Relaxed structures: LaAg5Se4

Biaxial strain was applied to LaAg5Se4 in the (100) plane. Positive strain is tensile. Indices refer to the conventional cell of the ordered crystal (C2/m). The atoms and the rest of the lattice relaxed, so that the only stress is the imposed one.

LaAg5Se4 (C2/m), relaxed in SG4 (VASP):
{"group": "C2/m", "cell": {"a": 8.656, "b": 14.012, "c": 4.317, "beta": 117.9}, "sites": [["Ag", "2a", 0, 0, 0], ["Ag", "8j", 0.2006, 0.3185, 0.1935], ["La", "2d", 0, 0.5, 0.5], ["Se", "4h", 0, 0.2805, 0.5], ["Se", "4i", 0.2254, 0, 0.7438]]}

LaAg5Se4 (C2/m), -1.6% biaxial strain in the (100) plane, relaxed in r2SCAN (VASP):
{"group": "C2/m", "cell": {"a": 8.809, "b": 14.157, "c": 4.33, "beta": 116.36}, "sites": [["Ag", "2a", 0, 0, 0], ["Ag", "8j", 0.2086, 0.3167, 0.2004], ["La", "2d", 0, 0.5, 0.5], ["Se", "4h", 0, 0.2832, 0.5], ["Se", "4i", 0.2299, 0, 0.7606]]}

LaAg5Se4 (C2/m), -1.6% biaxial strain in the (100) plane, relaxed in PBEsol (VASP):
{"group": "C2/m", "cell": {"a": 8.801, "b": 13.829, "c": 4.271, "beta": 118.02}, "sites": [["Ag", "2a", 0, 0, 0], ["Ag", "8j", 0.1995, 0.3173, 0.1964], ["La", "2d", 0, 0.5, 0.5], ["Se", "4h", 0, 0.278, 0.5], ["Se", "4i", 0.2242, 0, 0.7342]]}

LaAg5Se4 (C2/m), -0.8% biaxial strain in the (100) plane, relaxed in r2SCAN (VASP):
{"group": "C2/m", "cell": {"a": 8.721, "b": 14.272, "c": 4.366, "beta": 116.18}, "sites": [["Ag", "2a", 0, 0, 0], ["Ag", "8j", 0.2097, 0.3172, 0.1982], ["La", "2d", 0, 0.5, 0.5], ["Se", "4h", 0, 0.2848, 0.5], ["Se", "4i", 0.2309, 0, 0.7678]]}

LaAg5Se4 (C2/m), -0.8% biaxial strain in the (100) plane, relaxed in PBEsol (VASP):
{"group": "C2/m", "cell": {"a": 8.676, "b": 13.941, "c": 4.306, "beta": 117.37}, "sites": [["Ag", "2a", 0, 0, 0], ["Ag", "8j", 0.2006, 0.3178, 0.1928], ["La", "2d", 0, 0.5, 0.5], ["Se", "4h", 0, 0.2797, 0.5], ["Se", "4i", 0.2254, 0, 0.7475]]}

LaAg5Se4 (C2/m), -0.8% biaxial strain in the (100) plane, relaxed in SG4 (VASP):
{"group": "C2/m", "cell": {"a": 8.794, "b": 13.901, "c": 4.283, "beta": 118.64}, "sites": [["Ag", "2a", 0, 0, 0], ["Ag", "8j", 0.1996, 0.318, 0.1979], ["La", "2d", 0, 0.5, 0.5], ["Se", "4h", 0, 0.2787, 0.5], ["Se", "4i", 0.2242, 0, 0.729]]}

LaAg5Se4 (C2/m), +0.8% biaxial strain in the (100) plane, relaxed in r2SCAN (VASP):
{"group": "C2/m", "cell": {"a": 8.562, "b": 14.502, "c": 4.438, "beta": 116.03}, "sites": [["Ag", "2a", 0, 0, 0], ["Ag", "8j", 0.2116, 0.3183, 0.1934], ["La", "2d", 0, 0.5, 0.5], ["Se", "4h", 0, 0.2874, 0.5], ["Se", "4i", 0.2328, 0, 0.7781]]}

LaAg5Se4 (C2/m), +0.8% biaxial strain in the (100) plane, relaxed in PBEsol (VASP):
{"group": "C2/m", "cell": {"a": 8.492, "b": 14.166, "c": 4.375, "beta": 116.95}, "sites": [["Ag", "2a", 0, 0, 0], ["Ag", "8j", 0.2023, 0.3189, 0.1871], ["La", "2d", 0, 0.5, 0.5], ["Se", "4h", 0, 0.2826, 0.5], ["Se", "4i", 0.2279, 0, 0.7621]]}

LaAg5Se4 (C2/m), +0.8% biaxial strain in the (100) plane, relaxed in SG4 (VASP):
{"group": "C2/m", "cell": {"a": 8.568, "b": 14.125, "c": 4.35, "beta": 117.7}, "sites": [["Ag", "2a", 0, 0, 0], ["Ag", "8j", 0.2017, 0.319, 0.1913], ["La", "2d", 0, 0.5, 0.5], ["Se", "4h", 0, 0.2821, 0.5], ["Se", "4i", 0.2265, 0, 0.7512]]}

LaAg5Se4 (C2/m), +1.6% biaxial strain in the (100) plane, relaxed in r2SCAN (VASP):
{"group": "C2/m", "cell": {"a": 8.492, "b": 14.618, "c": 4.473, "beta": 116.07}, "sites": [["Ag", "2a", 0, 0, 0], ["Ag", "8j", 0.2118, 0.3188, 0.1903], ["La", "2d", 0, 0.5, 0.5], ["Se", "4h", 0, 0.2885, 0.5], ["Se", "4i", 0.2337, 0, 0.7819]]}

LaAg5Se4 (C2/m), +1.6% biaxial strain in the (100) plane, relaxed in PBEsol (VASP):
{"group": "C2/m", "cell": {"a": 8.408, "b": 14.279, "c": 4.41, "beta": 116.82}, "sites": [["Ag", "2a", 0, 0, 0], ["Ag", "8j", 0.2027, 0.3195, 0.1834], ["La", "2d", 0, 0.5, 0.5], ["Se", "4h", 0, 0.2837, 0.5], ["Se", "4i", 0.2291, 0, 0.7679]]}

LaAg5Se4 (C2/m), +1.6% biaxial strain in the (100) plane, relaxed in SG4 (VASP):
{"group": "C2/m", "cell": {"a": 8.476, "b": 14.237, "c": 4.384, "beta": 117.46}, "sites": [["Ag", "2a", 0, 0, 0], ["Ag", "8j", 0.2023, 0.3195, 0.1878], ["La", "2d", 0, 0.5, 0.5], ["Se", "4h", 0, 0.2834, 0.5], ["Se", "4i", 0.2279, 0, 0.7591]]}

LaAg5Se4 (C2/m), +1.6% biaxial strain in the (100) plane, other dimensions held, relaxed in r2SCAN (VASP):
{"group": "C2/m", "cell": {"a": 8.665, "b": 14.618, "c": 4.472, "beta": 116.44}, "sites": [["Ag", "2a", 0, 0, 0], ["Ag", "8j", 0.2125, 0.3177, 0.1969], ["La", "2d", 0, 0.5, 0.5], ["Se", "4h", 0, 0.2884, 0.5], ["Se", "4i", 0.2336, 0, 0.7792]]}

LaAg5Se4 (C2/m), +1.6% biaxial strain in the (100) plane, other dimensions held, relaxed in PBEsol (VASP):
{"group": "C2/m", "cell": {"a": 8.61, "b": 14.279, "c": 4.41, "beta": 117.5}, "sites": [["Ag", "2a", 0, 0, 0], ["Ag", "8j", 0.2028, 0.3184, 0.1906], ["La", "2d", 0, 0.5, 0.5], ["Se", "4h", 0, 0.2836, 0.5], ["Se", "4i", 0.2285, 0, 0.7614]]}

LaAg5Se4 (C2/m), +1.6% biaxial strain in the (100) plane, other dimensions held, relaxed in SG4 (VASP):
{"group": "C2/m", "cell": {"a": 8.69, "b": 14.237, "c": 4.385, "beta": 118.29}, "sites": [["Ag", "2a", 0, 0, 0], ["Ag", "8j", 0.2019, 0.3185, 0.1946], ["La", "2d", 0, 0.5, 0.5], ["Se", "4h", 0, 0.283, 0.5], ["Se", "4i", 0.2273, 0, 0.7484]]}
